Relaxed structures: In6Se3S5

In In6Se3S5, one In atom in 12 (next to 4 S) was replaced by Al, Cd or Pb. All runs used one cell of 28 atoms, in which the atoms and the lattice relaxed.

In6Se3S5 (R3m), relaxed in HISS:
{"group": "R3m", "cell": {"a": 7.89, "c": 19.394}, "sites": [["In", "3a", 0, 0, 0.1212], ["In", "3a", 0, 0, 0.4921], ["In", "3a", 0, 0, 0.7526], ["In", "9b", 0.0104, 0.5052, 0.6278], ["S", "3a", 0, 0, 0.3633], ["S", "3a", 0, 0, 0.8867], ["S", "9b", 0.1795, 0.3591, 0.706], ["Se", "9b", 0.0198, 0.5099, 0.8776]]}

In6Se3S5 (R3m), relaxed in HSE06:
{"group": "R3m", "cell": {"a": 7.96, "c": 19.58}, "sites": [["In", "3a", 0, 0, 0.1208], ["In", "3a", 0, 0, 0.4918], ["In", "3a", 0, 0, 0.7529], ["In", "9b", 0.0112, 0.5056, 0.6279], ["S", "3a", 0, 0, 0.3624], ["S", "3a", 0, 0, 0.888], ["S", "9b", 0.1813, 0.3626, 0.7057], ["Se", "9b", 0.0218, 0.5109, 0.8778]]}

Al substituting for In (next to 4 S) in In6Se3S5 (R3m), 1 in 12, relaxed in r2SCAN:
28
Lattice="-7.8908 0 0 3.9454 -6.8336 0 3.9454 -2.2779 13.0689" pbc="T T T"
In -2.056 -5.743 0.851
In 2.056 -5.743 0.851
In 0 -2.182 0.851
Se 0 -6.679 2.423
Se -1.838 -3.494 2.423
Se 1.838 -3.494 2.423
S 3.945 -6.834 2.551
In -3.945 -2.278 3.293
In 0 -4.556 4.218
Al 3.945 -6.834 4.847
S -2.048 -5.738 5.656
S 2.048 -5.738 5.656
S 0 -2.191 5.656
S -3.945 -2.278 5.821
In 0 -6.841 7.188
In -1.979 -3.413 7.188
In 1.979 -3.413 7.188
S 0 -4.556 8.258
Se 1.83 -8.055 8.971
Se 6.06 -8.055 8.971
Se 3.945 -4.391 8.971
In 3.945 -6.834 9.999
In -3.945 -2.278 10.832
In 0 -4.556 11.169
S 0 -7.052 12.477
S 3.945 -6.834 12.544
S -2.162 -3.307 12.477
S 2.162 -3.307 12.477

Al substituting for In (next to 4 S) in In6Se3S5 (R3m), 1 in 12, relaxed in PBEsol:
28
Lattice="-7.8452 0 0 3.9226 -6.7941 0 3.9226 -2.2647 12.9882" pbc="T T T"
In -2.046 -5.711 0.837
In 2.046 -5.711 0.837
In 0 -2.167 0.837
Se 0 -6.631 2.407
Se -1.82 -3.479 2.407
Se 1.82 -3.479 2.407
S 3.923 -6.794 2.521
In -3.923 -2.265 3.285
In 0 -4.529 4.196
Al 3.923 -6.794 4.814
S -2.022 -5.697 5.628
S 2.022 -5.697 5.628
S 0 -2.195 5.628
S -3.923 -2.265 5.801
In 0 -6.793 7.148
In -1.96 -3.398 7.148
In 1.96 -3.398 7.148
S 0 -4.529 8.27
Se 1.816 -8.011 8.909
Se 6.03 -8.011 8.909
Se 3.923 -4.361 8.909
In 3.923 -6.794 9.937
In -3.923 -2.265 10.755
In 0 -4.529 11.106
S 0 -6.998 12.379
S -2.138 -3.295 12.379
S 2.138 -3.295 12.379
S 3.923 -6.794 12.468

Al substituting for In (next to 4 S) in In6Se3S5 (R3m), 1 in 12, relaxed in HSE06:
28
Lattice="-7.897 0 0 3.9485 -6.839 0 3.9485 -2.2797 13.0528" pbc="T T T"
In -2.055 -5.746 0.853
In 2.055 -5.746 0.853
In 0 -2.186 0.853
Se 0 -6.677 2.422
Se -1.834 -3.501 2.422
Se 1.834 -3.501 2.422
S 3.948 -6.839 2.545
In -3.948 -2.28 3.274
In 0 -4.559 4.223
Al 3.948 -6.839 4.844
S -2.047 -5.741 5.652
S 2.047 -5.741 5.652
S 0 -2.195 5.652
S -3.948 -2.28 5.81
In 0 -6.856 7.178
In -1.989 -3.411 7.178
In 1.989 -3.411 7.178
S 0 -4.559 8.196
Se 1.825 -8.065 8.956
Se 6.072 -8.065 8.956
Se 3.948 -4.387 8.956
In 3.948 -6.839 9.986
In -3.948 -2.28 10.827
In 0 -4.559 11.145
S 0 -7.078 12.475
S 3.948 -6.839 12.546
S -2.181 -3.3 12.475
S 2.181 -3.3 12.475

Cd substituting for In (next to 4 S) in In6Se3S5 (R3m), 1 in 12, relaxed in r2SCAN:
28
Lattice="-7.9223 0 0 3.9612 -6.861 0 3.9612 -2.287 13.0506" pbc="T T T"
In -2.06 -5.763 0.793
In 2.06 -5.763 0.793
In 0 -2.195 0.793
S 3.961 -6.861 2.288
Se 0 -6.721 2.4
Se -1.86 -3.5 2.4
Se 1.86 -3.5 2.4
In -3.961 -2.287 3.416
In 0 -4.574 4.161
Cd 3.961 -6.861 4.841
S -1.846 -5.64 5.725
S 1.846 -5.64 5.725
S 0 -2.443 5.725
S -3.961 -2.287 5.935
In 0 -6.792 7.251
In -1.921 -3.465 7.251
In 1.921 -3.465 7.251
S 0 -4.574 8.64
Se 1.86 -8.074 8.918
Se 6.062 -8.074 8.918
Se 3.961 -4.435 8.918
In 3.961 -6.861 9.975
In -3.961 -2.287 10.689
In 0 -4.574 11.335
S 0 -7.064 12.31
S -2.157 -3.329 12.31
S 2.157 -3.329 12.31
S 3.961 -6.861 12.498

Cd substituting for In (next to 4 S) in In6Se3S5 (R3m), 1 in 12, relaxed in PBEsol:
28
Lattice="-7.8767 0 0 3.9383 -6.8214 0 3.9383 -2.2738 12.9275" pbc="T T T"
In -2.041 -5.726 0.779
In 2.041 -5.726 0.779
In 0 -2.191 0.779
S 3.938 -6.821 2.253
Se 0 -6.684 2.375
Se -1.85 -3.479 2.375
Se 1.85 -3.479 2.375
In -3.938 -2.274 3.393
In 0 -4.548 4.121
Cd 3.938 -6.821 4.803
S -1.836 -5.608 5.684
S 1.836 -5.608 5.684
S 0 -2.427 5.684
S -3.938 -2.274 5.895
In 0 -6.752 7.194
In -1.909 -3.446 7.194
In 1.909 -3.446 7.194
S 0 -4.548 8.642
Se 1.855 -8.024 8.821
Se 6.022 -8.024 8.821
Se 3.938 -4.416 8.821
In 3.938 -6.821 9.881
In -3.938 -2.274 10.552
In 0 -4.548 11.262
S 0 -6.999 12.158
S -2.123 -3.322 12.158
S 2.123 -3.322 12.158
S 3.938 -6.821 12.382

Cd substituting for In (next to 4 S) in In6Se3S5 (R3m), 1 in 12, relaxed in HSE06 (doubtful: the cells may differ in a second way, such as a distortion that only some of them made, so their differences needn't come from the stated change):
28
Lattice="-7.9246 0 0 3.9623 -6.8629 0 3.9623 -2.2876 13.1916" pbc="T T T"
In -2.079 -5.776 0.823
In 2.079 -5.776 0.823
In 0 -2.175 0.823
S 3.962 -6.863 2.344
Se 0 -6.691 2.437
Se -1.832 -3.517 2.437
Se 1.832 -3.517 2.437
In -3.962 -2.288 3.403
In 0 -4.575 4.227
Cd 3.962 -6.863 4.868
S -1.855 -5.646 5.758
S 1.855 -5.646 5.758
S 0 -2.433 5.758
S -3.962 -2.288 5.984
In 0 -6.807 7.288
In -1.933 -3.459 7.288
In 1.933 -3.459 7.288
S 0 -4.575 8.473
Se 1.829 -8.094 9.03
Se 6.095 -8.094 9.03
Se 3.962 -4.4 9.03
In 3.962 -6.863 10.079
In -3.962 -2.288 10.921
In 0 -4.575 11.341
S 0 -7.114 12.559
S -2.198 -3.306 12.559
S 2.198 -3.306 12.559
S 3.962 -6.863 12.655

Pb substituting for In (next to 4 S) in In6Se3S5 (R3m), 1 in 12, relaxed in r2SCAN:
28
Lattice="-7.9765 0 0 3.9882 -6.9078 0 3.9882 -2.3026 13.1354" pbc="T T T"
In -2.016 -5.769 0.722
In 2.016 -5.769 0.722
In 0 -2.277 0.722
S 3.988 -6.908 1.968
Se 0 -6.769 2.425
Se -1.874 -3.523 2.425
Se 1.874 -3.523 2.425
In -3.988 -2.303 3.491
In 0 -4.605 4.204
Pb 3.988 -6.908 4.795
S -1.762 -5.622 5.893
S 1.762 -5.622 5.893
S 0 -2.571 5.893
S -3.988 -2.303 6.036
In 0 -6.841 7.393
In -1.936 -3.487 7.393
In 1.936 -3.487 7.393
S 0 -4.605 8.932
Se 1.883 -8.123 8.975
Se 6.093 -8.123 8.975
Se 3.988 -4.477 8.975
In 3.988 -6.908 9.982
In -3.988 -2.303 10.718
In 0 -4.605 11.481
S 0 -7.034 12.284
S -2.104 -3.391 12.284
S 2.104 -3.391 12.284
S 3.988 -6.908 12.498

Pb substituting for In (next to 4 S) in In6Se3S5 (R3m), 1 in 12, relaxed in PBEsol:
28
Lattice="-7.9368 0 0 3.9684 -6.8734 0 3.9684 -2.2911 13.049" pbc="T T T"
In -2.011 -5.743 0.718
In 2.011 -5.743 0.718
In 0 -2.26 0.718
S 3.968 -6.873 1.978
Se 0 -6.731 2.401
Se -1.861 -3.508 2.401
Se 1.861 -3.508 2.401
In -3.968 -2.291 3.461
In 0 -4.582 4.169
Pb 3.968 -6.873 4.78
S -1.754 -5.595 5.846
S 1.754 -5.595 5.846
S 0 -2.557 5.846
S -3.968 -2.291 5.996
In 0 -6.806 7.34
In -1.926 -3.471 7.34
In 1.926 -3.471 7.34
Se 1.868 -8.086 8.916
Se 6.069 -8.086 8.916
S 0 -4.582 8.859
Se 3.968 -4.448 8.916
In 3.968 -6.873 9.924
In -3.968 -2.291 10.647
In 0 -4.582 11.403
S 0 -7.009 12.211
S -2.102 -3.369 12.211
S 2.102 -3.369 12.211
S 3.968 -6.873 12.435

Pb substituting for In (next to 4 S) in In6Se3S5 (R3m), 1 in 12, relaxed in HISS:
28
Lattice="-7.9061 0 0 3.953 -6.8469 0 3.953 -2.2823 13.0447" pbc="T T T"
In -1.99 -5.713 0.713
In 1.99 -5.713 0.713
In 0 -2.267 0.713
S 3.953 -6.847 1.913
Se 0 -6.706 2.412
Se -1.855 -3.494 2.412
Se 1.855 -3.494 2.412
In -3.953 -2.282 3.478
In 0 -4.565 4.183
Pb 3.953 -6.847 4.733
S -1.742 -5.57 5.865
S 1.742 -5.57 5.865
S 0 -2.553 5.865
S -3.953 -2.282 6.011
In 0 -6.781 7.343
In -1.919 -3.456 7.343
In 1.919 -3.456 7.343
Se 1.864 -8.053 8.919
Se 6.042 -8.053 8.919
S 0 -4.565 8.88
Se 3.953 -4.435 8.919
In 3.953 -6.847 9.898
In -3.953 -2.282 10.653
In 0 -4.565 11.395
S 0 -6.962 12.2
S -2.077 -3.366 12.2
S 2.077 -3.366 12.2
S 3.953 -6.847 12.387

Pb substituting for In (next to 4 S) in In6Se3S5 (R3m), 1 in 12, relaxed in HSE06:
28
Lattice="-7.9711 0 0 3.9855 -6.9031 0 3.9855 -2.301 13.1252" pbc="T T T"
In -2.014 -5.765 0.721
In 2.014 -5.765 0.721
In 0 -2.277 0.721
S 3.986 -6.903 1.959
Se 0 -6.756 2.421
Se -1.866 -3.525 2.421
Se 1.866 -3.525 2.421
In -3.986 -2.301 3.49
In 0 -4.602 4.2
Pb 3.986 -6.903 4.789
S -1.753 -5.614 5.891
S 1.753 -5.614 5.891
S 0 -2.578 5.891
S -3.986 -2.301 6.043
In 0 -6.837 7.386
In -1.935 -3.485 7.386
In 1.935 -3.485 7.386
S 0 -4.602 8.92
Se 1.875 -8.122 8.969
Se 6.096 -8.122 8.969
Se 3.986 -4.466 8.969
In 3.986 -6.903 9.974
In -3.986 -2.301 10.714
In 0 -4.602 11.47
S 0 -7.036 12.275
S -2.108 -3.385 12.275
S 2.108 -3.385 12.275
S 3.986 -6.903 12.489
